Relaxed structures: La2Sn2O7

In La2Sn2O7, one La atom in 8 was replaced by Sr, Ba or Hf. All runs used one cell of 44 atoms, in which the atoms and the lattice relaxed.

La2Sn2O7 (Fd-3m), relaxed in r2SCAN:
{"group": "Fd-3m", "origin": 2, "cell": {"a": 10.728}, "sites": [["La", "16d", 0, 0, 0.5], ["O", "8b", 0.125, 0.125, 0.625], ["O", "48f", 0.0799, 0.375, 0.375], ["Sn", "16c", 0, 0, 0]]}

La2Sn2O7 (Fd-3m), relaxed in r2SCAN+D3(BJ)-ATM:
{"group": "Fd-3m", "origin": 2, "cell": {"a": 10.708}, "sites": [["La", "16d", 0, 0, 0.5], ["O", "8b", 0.125, 0.125, 0.625], ["O", "48f", 0.0799, 0.375, 0.375], ["Sn", "16c", 0, 0, 0]]}

La2Sn2O7 (Fd-3m), relaxed in HISS:
{"group": "Fd-3m", "origin": 2, "cell": {"a": 10.656}, "sites": [["La", "16d", 0, 0, 0.5], ["O", "8b", 0.125, 0.125, 0.625], ["O", "48f", 0.0787, 0.375, 0.375], ["Sn", "16c", 0, 0, 0]]}

Sr substituting for La in La2Sn2O7 (Fd-3m), 1 in 8, spin-polarized, relaxed in r2SCAN:
{"group": "P2/m", "cell": {"a": 7.583, "b": 7.603, "c": 10.728, "beta": 90.26}, "sites": [["La", "1b", 0, 0.5, 0], ["La", "1e", 0.5, 0.5, 0], ["La", "1g", 0.5, 0, 0.5], ["La", "4o", 0.2476, 0.2487, 0.7482], ["O", "2m", 0.2494, 0, 0.921], ["O", "2m", 0.2557, 0, 0.3252], ["O", "2m", 0.2569, 0, 0.6285], ["O", "2n", 0.2492, 0.5, 0.8748], ["O", "2n", 0.2502, 0.5, 0.5794], ["O", "2n", 0.2517, 0.5, 0.1689], ["O", "4o", 0.0458, 0.205, 0.1244], ["O", "4o", 0.0468, 0.3009, 0.3723], ["O", "4o", 0.4551, 0.2965, 0.3748], ["O", "4o", 0.4554, 0.2053, 0.1244], ["Sn", "1a", 0, 0, 0], ["Sn", "1d", 0.5, 0, 0], ["Sn", "1f", 0, 0.5, 0.5], ["Sn", "1h", 0.5, 0.5, 0.5], ["Sn", "4o", 0.2511, 0.2503, 0.2495], ["Sr", "1c", 0, 0, 0.5]]}

Sr substituting for La in La2Sn2O7 (Fd-3m), 1 in 8, spin-polarized, relaxed in PBEsol:
{"group": "P2/m", "cell": {"a": 7.562, "b": 7.58, "c": 10.696, "beta": 90.24}, "sites": [["La", "1b", 0, 0.5, 0], ["La", "1e", 0.5, 0.5, 0], ["La", "1g", 0.5, 0, 0.5], ["La", "4o", 0.2478, 0.2489, 0.7482], ["O", "2m", 0.2494, 0, 0.9189], ["O", "2m", 0.2564, 0, 0.3272], ["O", "2m", 0.2571, 0, 0.6287], ["O", "2n", 0.2492, 0.5, 0.8748], ["O", "2n", 0.2504, 0.5, 0.5814], ["O", "2n", 0.2518, 0.5, 0.1667], ["O", "4o", 0.0437, 0.2071, 0.1244], ["O", "4o", 0.0443, 0.2991, 0.3719], ["O", "4o", 0.4572, 0.2945, 0.3748], ["O", "4o", 0.4574, 0.2074, 0.1243], ["Sn", "1a", 0, 0, 0], ["Sn", "1d", 0.5, 0, 0], ["Sn", "1f", 0, 0.5, 0.5], ["Sn", "1h", 0.5, 0.5, 0.5], ["Sn", "4o", 0.251, 0.2503, 0.2496], ["Sr", "1c", 0, 0, 0.5]]}

Sr substituting for La in La2Sn2O7 (Fd-3m), 1 in 8, spin-polarized, relaxed in r2SCAN+D3(BJ)-ATM:
{"group": "P2/m", "cell": {"a": 7.568, "b": 7.588, "c": 10.709, "beta": 90.26}, "sites": [["La", "1b", 0, 0.5, 0], ["La", "1e", 0.5, 0.5, 0], ["La", "1g", 0.5, 0, 0.5], ["La", "4o", 0.2477, 0.2487, 0.7483], ["O", "2m", 0.2494, 0, 0.9209], ["O", "2m", 0.2555, 0, 0.3254], ["O", "2m", 0.2567, 0, 0.6284], ["O", "2n", 0.2492, 0.5, 0.8748], ["O", "2n", 0.2502, 0.5, 0.5795], ["O", "2n", 0.2517, 0.5, 0.1688], ["O", "4o", 0.0457, 0.2051, 0.1244], ["O", "4o", 0.0467, 0.3008, 0.3723], ["O", "4o", 0.4552, 0.2964, 0.3748], ["O", "4o", 0.4555, 0.2053, 0.1244], ["Sn", "1a", 0, 0, 0], ["Sn", "1d", 0.5, 0, 0], ["Sn", "1f", 0, 0.5, 0.5], ["Sn", "1h", 0.5, 0.5, 0.5], ["Sn", "4o", 0.2512, 0.2503, 0.2494], ["Sr", "1c", 0, 0, 0.5]]}

Sr substituting for La in La2Sn2O7 (Fd-3m), 1 in 8, spin-polarized, relaxed in HISS:
{"group": "P2/m", "cell": {"a": 7.521, "b": 7.542, "c": 10.686, "beta": 90.33}, "sites": [["La", "1b", 0, 0.5, 0], ["La", "1e", 0.5, 0.5, 0], ["La", "1g", 0.5, 0, 0.5], ["La", "4o", 0.247, 0.2478, 0.7493], ["O", "2m", 0.2492, 0, 0.9221], ["O", "2m", 0.2552, 0, 0.3242], ["O", "2m", 0.2566, 0, 0.6283], ["O", "2n", 0.249, 0.5, 0.8746], ["O", "2n", 0.2501, 0.5, 0.5786], ["O", "2n", 0.2521, 0.5, 0.1694], ["O", "4o", 0.0471, 0.2036, 0.1246], ["O", "4o", 0.0485, 0.3028, 0.3722], ["O", "4o", 0.4537, 0.298, 0.3749], ["O", "4o", 0.4545, 0.2039, 0.1244], ["Sn", "1a", 0, 0, 0], ["Sn", "1d", 0.5, 0, 0], ["Sn", "1f", 0, 0.5, 0.5], ["Sn", "1h", 0.5, 0.5, 0.5], ["Sn", "4o", 0.2515, 0.2509, 0.2486], ["Sr", "1c", 0, 0, 0.5]]}

Ba substituting for La in La2Sn2O7 (Fd-3m), 1 in 8, spin-polarized, relaxed in r2SCAN:
{"group": "P2/m", "cell": {"a": 7.604, "b": 7.63, "c": 10.768, "beta": 90.31}, "sites": [["Ba", "1c", 0, 0, 0.5], ["La", "1b", 0, 0.5, 0], ["La", "1e", 0.5, 0.5, 0], ["La", "1g", 0.5, 0, 0.5], ["La", "4o", 0.2497, 0.2499, 0.7503], ["O", "2m", 0.2493, 0, 0.9224], ["O", "2m", 0.2615, 0, 0.3211], ["O", "2m", 0.2692, 0, 0.6361], ["O", "2n", 0.2491, 0.5, 0.876], ["O", "2n", 0.2506, 0.5, 0.5794], ["O", "2n", 0.2531, 0.5, 0.167], ["O", "4o", 0.0457, 0.2049, 0.1241], ["O", "4o", 0.0468, 0.3059, 0.3689], ["O", "4o", 0.4539, 0.2976, 0.3748], ["O", "4o", 0.456, 0.2062, 0.1235], ["Sn", "1a", 0, 0, 0], ["Sn", "1d", 0.5, 0, 0], ["Sn", "1f", 0, 0.5, 0.5], ["Sn", "1h", 0.5, 0.5, 0.5], ["Sn", "4o", 0.2519, 0.2511, 0.2482]]}

Ba substituting for La in La2Sn2O7 (Fd-3m), 1 in 8, spin-polarized, relaxed in PBEsol:
{"group": "P2/m", "cell": {"a": 7.583, "b": 7.606, "c": 10.734, "beta": 90.28}, "sites": [["Ba", "1c", 0, 0, 0.5], ["La", "1b", 0, 0.5, 0], ["La", "1e", 0.5, 0.5, 0], ["La", "1g", 0.5, 0, 0.5], ["La", "4o", 0.25, 0.2499, 0.7503], ["O", "2m", 0.2494, 0, 0.9202], ["O", "2m", 0.2621, 0, 0.3232], ["O", "2m", 0.2688, 0, 0.6359], ["O", "2n", 0.2492, 0.5, 0.876], ["O", "2n", 0.2507, 0.5, 0.5814], ["O", "2n", 0.253, 0.5, 0.1648], ["O", "4o", 0.0434, 0.2069, 0.1241], ["O", "4o", 0.0443, 0.3041, 0.3686], ["O", "4o", 0.4559, 0.2955, 0.3748], ["O", "4o", 0.458, 0.2083, 0.1235], ["Sn", "1a", 0, 0, 0], ["Sn", "1d", 0.5, 0, 0], ["Sn", "1f", 0, 0.5, 0.5], ["Sn", "1h", 0.5, 0.5, 0.5], ["Sn", "4o", 0.2517, 0.2512, 0.2483]]}

Ba substituting for La in La2Sn2O7 (Fd-3m), 1 in 8, spin-polarized, relaxed in r2SCAN+D3(BJ)-ATM:
{"group": "P2/m", "cell": {"a": 7.589, "b": 7.615, "c": 10.748, "beta": 90.32}, "sites": [["Ba", "1c", 0, 0, 0.5], ["La", "1b", 0, 0.5, 0], ["La", "1e", 0.5, 0.5, 0], ["La", "1g", 0.5, 0, 0.5], ["La", "4o", 0.2496, 0.2498, 0.7504], ["O", "2m", 0.2493, 0, 0.9222], ["O", "2m", 0.2615, 0, 0.3213], ["O", "2m", 0.2691, 0, 0.6361], ["O", "2n", 0.2491, 0.5, 0.876], ["O", "2n", 0.2506, 0.5, 0.5795], ["O", "2n", 0.2531, 0.5, 0.1669], ["O", "4o", 0.0456, 0.205, 0.1241], ["O", "4o", 0.0467, 0.3058, 0.3689], ["O", "4o", 0.454, 0.2976, 0.3749], ["O", "4o", 0.4561, 0.2063, 0.1235], ["Sn", "1a", 0, 0, 0], ["Sn", "1d", 0.5, 0, 0], ["Sn", "1f", 0, 0.5, 0.5], ["Sn", "1h", 0.5, 0.5, 0.5], ["Sn", "4o", 0.2519, 0.2511, 0.2482]]}

Hf substituting for La in La2Sn2O7 (Fd-3m), 1 in 8, relaxed in r2SCAN:
44
Lattice="-5.3755 0.0329 5.3513 -5.3537 0.0273 -5.3297 0.0604 -10.719 -0.0056" pbc="T T T"
O -5.265 -2.23 -5.15
La -6.627 -6.643 -4.022
Hf -4.446 -3.724 -3.877
O -5.319 -10.679 -3.123
O -2.933 -2.866 -2.851
O -2.631 -10.243 -2.658
O -4.855 -7.972 -2.691
O -7.959 -4.831 -2.691
O -5.844 -2.676 -2.725
O -7.977 -7.938 -2.646
O -5.168 -5.114 -2.35
Sn -3.943 -6.664 -1.381
La -6.651 -9.328 -1.311
Sn -6.696 -3.991 -1.289
La -3.986 -1.291 -1.302
La -9.264 -6.566 -1.248
O -2.603 -8.006 -0.485
O -8.124 -2.742 -0.425
O -7.366 -5.474 -0.109
O -2.157 -10.671 0.004
O -10.657 -8.417 0.013
O -5.266 -7.536 -0.018
O -3.11 -5.322 -0.033
O -5.362 -3.082 -0.003
O -8.536 0.007 0.035
O -5.38 -0.003 0.032
O -10.55 -5.058 0.153
O -2.659 -2.636 0.417
O -7.964 -8.036 0.492
Sn -9.337 -9.326 1.347
Sn -6.614 -6.693 1.341
Sn -3.995 -3.988 1.333
La -6.765 -1.358 1.329
Sn -1.387 -1.273 1.331
La -3.994 -9.324 1.366
O -5.298 -5.347 2.239
O -5.751 -8.045 2.652
O -7.933 -5.855 2.675
O -4.958 -2.67 2.702
O -2.706 -0.487 2.696
O -5.4 -0.013 3.215
La -6.755 -4.06 3.905
Sn -6.645 -9.321 4.009
Sn -4.042 -1.358 4.03

Hf substituting for La in La2Sn2O7 (Fd-3m), 1 in 8, relaxed in PBEsol:
44
Lattice="-5.3575 0.0351 5.335 -5.3377 0.0318 -5.3153 0.0671 -10.6902 -0.0033" pbc="T T T"
O -5.268 -2.241 -5.15
Sn -3.945 -9.331 -3.989
La -6.596 -6.611 -3.997
Hf -4.379 -3.709 -3.903
O -5.297 -10.647 -3.089
O -2.905 -2.825 -2.813
O -4.862 -7.947 -2.68
O -7.936 -4.824 -2.689
O -5.787 -2.666 -2.728
O -2.617 -10.234 -2.646
O -7.946 -7.911 -2.639
O -8.03 -0.435 -2.617
O -5.14 -5.095 -2.371
Sn -3.927 -6.64 -1.378
La -6.625 -9.295 -1.306
La -9.235 -6.551 -1.253
Sn -6.668 -3.977 -1.29
Sn -9.366 -1.325 -1.294
La -3.992 -1.283 -1.303
O -2.583 -7.972 -0.458
O -8.141 -2.777 -0.357
O -7.348 -5.477 -0.128
O -2.171 -10.643 0.005
O -10.615 -8.362 0.013
O -5.238 -7.546 -0.012
O -3.083 -5.3 -0.03
O -5.353 -3.039 0.001
O -8.485 0.006 0.038
O -5.37 0.005 0.03
O -10.528 -5.045 0.136
O -2.658 -2.627 0.393
O -7.933 -8.012 0.471
Sn -6.583 -6.676 1.337
Sn -3.985 -3.971 1.327
La -6.74 -1.334 1.333
Sn -1.386 -1.272 1.329
La -3.968 -9.295 1.355
O -5.275 -5.328 2.252
O -5.697 -8.017 2.651
O -7.898 -5.803 2.663
O -4.961 -2.662 2.69
O -5.39 -0.018 3.178
La -6.73 -4.04 3.902
Sn -6.616 -9.291 4.001

Hf substituting for La in La2Sn2O7 (Fd-3m), 1 in 8, relaxed in r2SCAN+D3(BJ)-ATM:
44
Lattice="-5.3625 0.0329 5.3385 -5.3437 0.0241 -5.3198 0.0572 -10.6966 -0.0088" pbc="T T T"
O -5.258 -2.231 -5.143
La -6.616 -6.63 -4.018
Hf -4.425 -3.722 -3.876
O -5.31 -10.66 -3.12
O -2.923 -2.86 -2.842
O -2.628 -10.224 -2.656
O -4.849 -7.959 -2.688
O -7.944 -4.824 -2.691
O -5.828 -2.674 -2.722
O -7.963 -7.926 -2.647
O -8.041 -0.466 -2.627
O -5.161 -5.107 -2.346
Sn -3.939 -6.648 -1.384
La -6.64 -9.311 -1.313
La -9.249 -6.557 -1.253
Sn -6.684 -3.984 -1.29
Sn -9.376 -1.332 -1.297
La -3.979 -1.291 -1.302
O -2.6 -7.987 -0.491
O -8.119 -2.752 -0.415
O -7.353 -5.466 -0.115
O -2.156 -10.647 0.003
O -10.637 -8.402 0.007
O -5.256 -7.521 -0.021
O -3.104 -5.311 -0.036
O -5.353 -3.075 -0.005
O -8.516 0.002 0.034
O -5.368 -0.004 0.031
O -10.525 -5.053 0.147
O -2.654 -2.632 0.412
O -7.948 -8.022 0.486
Sn -9.32 -9.309 1.339
Sn -6.604 -6.679 1.334
Sn -3.988 -3.98 1.327
La -6.747 -1.355 1.329
Sn -1.383 -1.273 1.328
La -3.986 -9.305 1.357
O -5.289 -5.336 2.233
O -5.741 -8.026 2.643
O -7.929 -5.832 2.652
O -4.947 -2.664 2.694
O -5.386 -0.013 3.206
La -6.738 -4.048 3.898
Sn -6.632 -9.302 3.996

Hf substituting for La in La2Sn2O7 (Fd-3m), 1 in 8, relaxed in HSE06:
44
Lattice="-5.3668 0.0333 5.344 -5.3421 0.0324 -5.3194 0.0659 -10.6995 -0.0009" pbc="T T T"
O -5.253 -2.217 -5.137
La -6.609 -6.631 -4.007
Hf -4.441 -3.709 -3.867
O -5.304 -10.652 -3.112
O -2.928 -2.847 -2.838
O -4.839 -7.953 -2.681
O -7.94 -4.82 -2.68
O -5.831 -2.663 -2.717
O -2.623 -10.221 -2.648
O -7.956 -7.917 -2.632
O -5.155 -5.101 -2.349
Sn -3.926 -6.656 -1.371
La -6.634 -9.307 -1.303
Sn -6.68 -3.98 -1.284
La -3.975 -1.28 -1.291
La -9.233 -6.546 -1.239
O -2.59 -7.992 -0.473
O -8.101 -2.725 -0.429
O -7.346 -5.461 -0.102
O -2.148 -10.653 0.006
O -10.631 -8.395 0.02
O -5.25 -7.527 -0.013
O -3.101 -5.311 -0.03
O -5.351 -3.072 -0.001
O -8.52 0.012 0.037
O -5.374 -0.001 0.031
O -10.543 -5.042 0.152
O -2.654 -2.627 0.416
O -7.945 -8.017 0.496
Sn -6.594 -6.683 1.343
Sn -3.985 -3.979 1.334
La -6.754 -1.353 1.318
Sn -1.386 -1.267 1.33
Sn -9.315 -9.306 1.351
La -3.987 -9.304 1.373
O -5.284 -5.336 2.239
O -5.734 -8.033 2.652
O -7.901 -5.854 2.689
O -4.956 -2.664 2.7
O -2.704 -0.48 2.69
O -5.393 -0.011 3.209
La -6.744 -4.061 3.893
Sn -6.628 -9.303 4.008
Sn -4.038 -1.353 4.022
